Na3AgFeO3 (Cc)

The starting structure is that of Na4FeO3 (Cc), with the Na on one of its sites replaced by Ag.

VASP relaxed the atoms and the lattice in PBE+U, with PBE PAW potentials (O, Na_pv, Fe_pv, Ag), a 520 eV cutoff, Gaussian smearing of 0.05 eV, U = 5.3 eV on Fe d and 5×5×3 k-points along the computed cell's own vectors. r2SCAN was run once at that geometry, with no U, from the same starting spins. The spins are collinear and spin–orbit coupling is left out, so no moment has an orbital part. An atom's moment is the part within a sphere round it, so the atoms' moments needn't add up to the cell's. In a test, such moments on V to Ni lay typically 0.2 to 0.4 μB from measured ordered moments. In a test, a search of spin orders like the one below ended with antiparallel spins for three in four known antiferromagnets, and with parallel ones for seven in eight ferromagnets.

Computing times, on virtual CPUs of a shared server
Method | k-points | Work | Runs | Total CPU time
PBE+U (VASP) | 5×5×3 | 1 cell of 16 atoms, relaxed | 4 | 84 min
r2SCAN (VASP) | 5×5×3 | 1 cell of 16 atoms, fixed geometry | 1 | 37 min
A total includes any relaxation, mostly from another method's geometry, and further runs for band edges, spin states, other properties or references, whose cells and meshes can differ.

The PBE+U formation energy is against the pure elements, each relaxed by the same method but with no U on Fe. It includes the fitted corrections of Wang et al. (2021) that the Materials Project uses: −0.687 eV for each O and −2.256 eV for each Fe. In a test on known compounds, such values lay typically 0.05 eV per atom from measured enthalpies, and over 0.18 in one case of ten. It doesn't show whether the crystal is stable against other compounds.

The crystal is monoclinic, Cc (No. 9), with a = 11.503 Å, b = 5.721 Å, c = 8.493 Å, β = 113.0°. These and the sites are of the conventional cell, and the computed one has 16 atoms.

Element | Site | Position | Spin moment in PBE+U (μB) | Spin moment in r2SCAN (μB)
O | 4a | 0.4369, 0.4533, 0.3300 | 0.07 | 0.13
O | 4a | 0.3126, 0.0017, 0.1166 | 0.06 | 0.11
O | 4a | 0.1399, 0.5304, 0.3281 | 0.08 | 0.15
Na | 4a | 0.1153, 0.1643, 0.4335 | 0.00 | 0.00
Na | 4a | 0.3104, 0.2325, 0.8518 | 0.00 | 0.00
Na | 4a | 0.2080, 0.3561, 0.1267 | 0.00 | 0.00
Fe | 4a | 0.4750, 0.1519, 0.2531 | 3.69 | 3.55
Ag | 4a | 0.3925, 0.7402, 0.0119 | 0.00 | 0.00

Property | Method and value
Net spin moment of the 16-atom cell | PBE+U gives 8.00 μB, r2SCAN gives 8.00 μB
Formation energy | PBE+U gives −1.312 eV/atom
Volume | PBE+U gives 16.08 Å³ per atom

In PBE+U the state given has parallel spins, and a gap at the computed k-points. Its spins started with sizes of 5 μB on Fe. The crystal was first relaxed from a start with parallel spins, and one other pattern of signs was then tried at that geometry. The first state is the one given. The other had antiparallel spins that cancel, and lay within 1 meV per atom of Fe of it, above or below. So small a difference leaves the true order open. The relaxation kept the symmetry of the atoms and their starting spins. Any distortions of under 0.02 Å were then averaged out.